Relaxed structures: K4ThO4

In K4ThO4, every O atom was replaced by S or Se. Each began in the structure of K4ThO4, and the atoms and the lattice relaxed within its symmetry.

K4ThO4 (C2/m), relaxed in HSE06:
{"group": "C2/m", "cell": {"a": 12.917, "b": 3.751, "c": 9.106, "beta": 120.81}, "sites": [["K", "4i", 0.1275, 0.5, 0.4016], ["K", "4i", 0.2103, 0, 0.8233], ["O", "4i", 0.0672, 0.5, 0.905], ["O", "4i", 0.1785, 0, 0.2548], ["Th", "2a", 0, 0, 0]]}

K4ThO4 (C2/m), relaxed in PBEsol:
{"group": "C2/m", "cell": {"a": 12.802, "b": 3.735, "c": 8.978, "beta": 120.3}, "sites": [["K", "4i", 0.1272, 0.5, 0.4032], ["K", "4i", 0.2109, 0, 0.8239], ["O", "4i", 0.0675, 0.5, 0.9041], ["O", "4i", 0.1787, 0, 0.2558], ["Th", "2a", 0, 0, 0]]}

K4ThO4 (C2/m), relaxed in r2SCAN:
{"group": "C2/m", "cell": {"a": 12.855, "b": 3.755, "c": 9.006, "beta": 120.29}, "sites": [["K", "4i", 0.1272, 0.5, 0.4053], ["K", "4i", 0.2096, 0, 0.824], ["O", "4i", 0.0679, 0.5, 0.9026], ["O", "4i", 0.1787, 0, 0.2557], ["Th", "2a", 0, 0, 0]]}

K4ThO4 (C2/m), relaxed in HSE03:
{"group": "C2/m", "cell": {"a": 12.878, "b": 3.753, "c": 9.183, "beta": 121.14}, "sites": [["K", "4i", 0.1269, 0.5, 0.3993], ["K", "4i", 0.2086, 0, 0.8221], ["O", "4i", 0.0678, 0.5, 0.9067], ["O", "4i", 0.1793, 0, 0.2552], ["Th", "2a", 0, 0, 0]]}

K4ThS4 (C2/m), relaxed in PBEsol:
{"group": "C2/m", "cell": {"a": 14.853, "b": 4.316, "c": 10.595, "beta": 121.05}, "sites": [["K", "4i", 0.1302, 0.5, 0.402], ["K", "4i", 0.2053, 0, 0.8281], ["S", "4i", 0.07, 0.5, 0.8975], ["S", "4i", 0.1905, 0, 0.2611], ["Th", "2a", 0, 0, 0]]}

K4ThS4 (C2/m), relaxed in r2SCAN:
{"group": "C2/m", "cell": {"a": 15.034, "b": 4.359, "c": 10.686, "beta": 121.03}, "sites": [["K", "4i", 0.1305, 0.5, 0.4033], ["K", "4i", 0.2056, 0, 0.8287], ["S", "4i", 0.07, 0.5, 0.8963], ["S", "4i", 0.1899, 0, 0.2606], ["Th", "2a", 0, 0, 0]]}

K4ThSe4 (C2/m), relaxed in PBEsol:
{"group": "C2/m", "cell": {"a": 15.424, "b": 4.474, "c": 10.994, "beta": 121.05}, "sites": [["K", "4i", 0.1306, 0.5, 0.4024], ["K", "4i", 0.2048, 0, 0.829], ["Se", "4i", 0.0706, 0.5, 0.8958], ["Se", "4i", 0.1922, 0, 0.2619], ["Th", "2a", 0, 0, 0]]}

K4ThSe4 (C2/m), relaxed in r2SCAN:
{"group": "C2/m", "cell": {"a": 15.605, "b": 4.521, "c": 11.104, "beta": 121.1}, "sites": [["K", "4i", 0.131, 0.5, 0.4031], ["K", "4i", 0.2051, 0, 0.8292], ["Se", "4i", 0.0707, 0.5, 0.895], ["Se", "4i", 0.1918, 0, 0.2618], ["Th", "2a", 0, 0, 0]]}

K4ThSe4 (C2/m), relaxed in HSE03:
{"group": "C2/m", "cell": {"a": 15.663, "b": 4.519, "c": 11.176, "beta": 121.48}, "sites": [["K", "4i", 0.1318, 0.5, 0.4014], ["K", "4i", 0.2052, 0, 0.8289], ["Se", "4i", 0.0699, 0.5, 0.8961], ["Se", "4i", 0.1921, 0, 0.2612], ["Th", "2a", 0, 0, 0]]}
